Relaxed structures: Ba4SbI5

In Ba4SbI5, a fraction x of the I atoms was replaced by Cl. Every composition used one cell of 10 atoms with 5 of these sites, and the atoms and the lattice relaxed.

Ba4SbI5 (C2/m), relaxed in PBEsol0+SOC:
{"group": "C2/m", "cell": {"a": 21.554, "b": 5.042, "c": 9.62, "beta": 109.56}, "sites": [["Ba", "4i", 0.0027, 0.5, 0.243], ["Ba", "4i", 0.1682, 0, 0.1297], ["I", "2c", 0, 0, 0.5], ["I", "4i", 0.1683, 0.5, 0.8779], ["I", "4i", 0.1714, 0.5, 0.3695], ["Sb", "2a", 0, 0, 0]]}

Ba4SbI4Cl (Immm), relaxed in PBEsol:
{"group": "Immm", "cell": {"a": 4.896, "b": 8.981, "c": 19.92}, "sites": [["Ba", "4h", 0, 0.2377, 0.5], ["Ba", "4i", 0, 0, 0.1756], ["Cl", "2d", 0, 0.5, 0], ["I", "8l", 0, 0.2297, 0.3293], ["Sb", "2a", 0, 0, 0]]}

Ba4SbI4Cl (Immm), relaxed in HSE06:
{"group": "Immm", "cell": {"a": 4.987, "b": 9.166, "c": 20.352}, "sites": [["Ba", "4h", 0, 0.2406, 0.5], ["Ba", "4i", 0, 0, 0.1733], ["Cl", "2d", 0, 0.5, 0], ["I", "8l", 0, 0.2338, 0.3301], ["Sb", "2a", 0, 0, 0]]}

Ba4SbI4Cl (Immm), relaxed in PBEsol0+SOC:
{"group": "Immm", "cell": {"a": 4.911, "b": 9.005, "c": 19.978}, "sites": [["Ba", "4h", 0, 0.2386, 0.5], ["Ba", "4i", 0, 0, 0.1752], ["Cl", "2d", 0, 0.5, 0], ["I", "8l", 0, 0.2302, 0.3293], ["Sb", "2a", 0, 0, 0]]}

Ba4SbI2Cl3 (Cm), relaxed in PBEsol (doubtful: two programs disagree under PBEsol):
{"group": "Cm", "cell": {"a": 21.398, "b": 4.817, "c": 9.011, "beta": 114.66}, "sites": [["Ba", "2a", 0.0004, 0.5, 0.2625], ["Ba", "2a", 0.1731, 0, 0.1454], ["Ba", "2a", 0.3256, 0.5, 0.8021], ["Ba", "2a", 0.4997, 0, 0.739], ["Cl", "2a", 0.0003, 0, 0.5], ["Cl", "2a", 0.158, 0.5, 0.926], ["Cl", "2a", 0.3421, 0, 0.6159], ["I", "2a", 0.1772, 0.5, 0.4286], ["I", "2a", 0.3239, 0, 0.0797], ["Sb", "2a", 0.4996, 0.5, 0.0008]]}

Ba4SbI2Cl3 (Cm), relaxed in r2SCAN+D3(BJ):
{"group": "Cm", "cell": {"a": 21.573, "b": 4.869, "c": 9.012, "beta": 114.4}, "sites": [["Ba", "2a", 0.0003, 0.5, 0.2616], ["Ba", "2a", 0.1734, 0, 0.1473], ["Ba", "2a", 0.3254, 0.5, 0.8028], ["Ba", "2a", 0.4998, 0, 0.7371], ["Cl", "2a", 0.0003, 0, 0.4992], ["Cl", "2a", 0.1592, 0.5, 0.9224], ["Cl", "2a", 0.3411, 0, 0.6093], ["I", "2a", 0.1764, 0.5, 0.4345], ["I", "2a", 0.3244, 0, 0.0862], ["Sb", "2a", 0.4997, 0.5, 0.9995]]}

Ba4SbI2Cl3 (Cm), relaxed in HSE06:
{"group": "Cm", "cell": {"a": 21.878, "b": 4.896, "c": 9.173, "beta": 114.73}, "sites": [["Ba", "2a", 0.0002, 0.5, 0.2598], ["Ba", "2a", 0.1718, 0, 0.1441], ["Ba", "2a", 0.3279, 0.5, 0.8017], ["Ba", "2a", 0.4998, 0, 0.7421], ["Cl", "2a", 0.0001, 0, 0.5002], ["Cl", "2a", 0.1563, 0.5, 0.9283], ["Cl", "2a", 0.3436, 0, 0.6176], ["I", "2a", 0.1772, 0.5, 0.4286], ["I", "2a", 0.3232, 0, 0.0762], ["Sb", "2a", 0.4999, 0.5, 0.0014]]}

Ba4SbI2Cl3 (Cm), relaxed in PBEsol0+SOC:
{"group": "Cm", "cell": {"a": 21.466, "b": 4.83, "c": 9.027, "beta": 114.69}, "sites": [["Ba", "2a", 0.0003, 0.5, 0.2615], ["Ba", "2a", 0.173, 0, 0.1457], ["Ba", "2a", 0.3261, 0.5, 0.8017], ["Ba", "2a", 0.4997, 0, 0.7399], ["Cl", "2a", 0.0003, 0, 0.5001], ["Cl", "2a", 0.1579, 0.5, 0.9268], ["Cl", "2a", 0.3421, 0, 0.6153], ["I", "2a", 0.1772, 0.5, 0.4293], ["I", "2a", 0.3236, 0, 0.0788], ["Sb", "2a", 0.4997, 0.5, 0.0009]]}

Ba4SbICl4 (Cm), relaxed in PBEsol:
{"group": "Cm", "cell": {"a": 18.848, "b": 4.842, "c": 8.125, "beta": 91.24}, "sites": [["Ba", "2a", 0.0414, 0.5, 0.276], ["Ba", "2a", 0.1432, 0, 0.8172], ["Ba", "2a", 0.3247, 0.5, 0.1855], ["Ba", "2a", 0.4332, 0, 0.7517], ["Cl", "2a", 0.0216, 0, 0.5419], ["Cl", "2a", 0.1694, 0.5, 0.0443], ["Cl", "2a", 0.3, 0, 0.948], ["Cl", "2a", 0.3799, 0, 0.3875], ["I", "2a", 0.2008, 0.5, 0.5349], ["Sb", "2a", 0.4859, 0.5, 0.013]]}

Ba4SbICl4 (Cm), relaxed in HSE06:
{"group": "Cm", "cell": {"a": 19.197, "b": 4.938, "c": 8.248, "beta": 91.46}, "sites": [["Ba", "2a", 0.0409, 0.5, 0.2725], ["Ba", "2a", 0.1429, 0, 0.8181], ["Ba", "2a", 0.3257, 0.5, 0.1848], ["Ba", "2a", 0.4328, 0, 0.7543], ["Cl", "2a", 0.023, 0, 0.5395], ["Cl", "2a", 0.1696, 0.5, 0.0447], ["Cl", "2a", 0.2997, 0, 0.949], ["Cl", "2a", 0.3795, 0, 0.3892], ["I", "2a", 0.2, 0.5, 0.5367], ["Sb", "2a", 0.4857, 0.5, 0.0112]]}

Ba4SbICl4 (Cm), relaxed in PBEsol0+SOC:
{"group": "Cm", "cell": {"a": 18.885, "b": 4.86, "c": 8.137, "beta": 91.32}, "sites": [["Ba", "2a", 0.0412, 0.5, 0.2748], ["Ba", "2a", 0.1432, 0, 0.8178], ["Ba", "2a", 0.3249, 0.5, 0.1854], ["Ba", "2a", 0.4332, 0, 0.7523], ["Cl", "2a", 0.022, 0, 0.5407], ["Cl", "2a", 0.1697, 0.5, 0.0443], ["Cl", "2a", 0.2997, 0, 0.9485], ["Cl", "2a", 0.3797, 0, 0.3883], ["I", "2a", 0.2006, 0.5, 0.5355], ["Sb", "2a", 0.4859, 0.5, 0.0124]]}

Ba4SbCl5 (Immm), relaxed in HSE06:
{"group": "Immm", "cell": {"a": 4.923, "b": 8.817, "c": 17.694}, "sites": [["Ba", "4h", 0, 0.2413, 0.5], ["Ba", "4i", 0, 0, 0.1949], ["Cl", "2d", 0, 0.5, 0], ["Cl", "8l", 0, 0.2692, 0.3238], ["Sb", "2a", 0, 0, 0]]}

Ba4SbCl5 (Immm), relaxed in PBEsol0+SOC:
{"group": "Immm", "cell": {"a": 4.865, "b": 8.688, "c": 17.401}, "sites": [["Ba", "4h", 0, 0.2397, 0.5], ["Ba", "4i", 0, 0, 0.1961], ["Cl", "2d", 0, 0.5, 0], ["Cl", "8l", 0, 0.2699, 0.3232], ["Sb", "2a", 0, 0, 0]]}
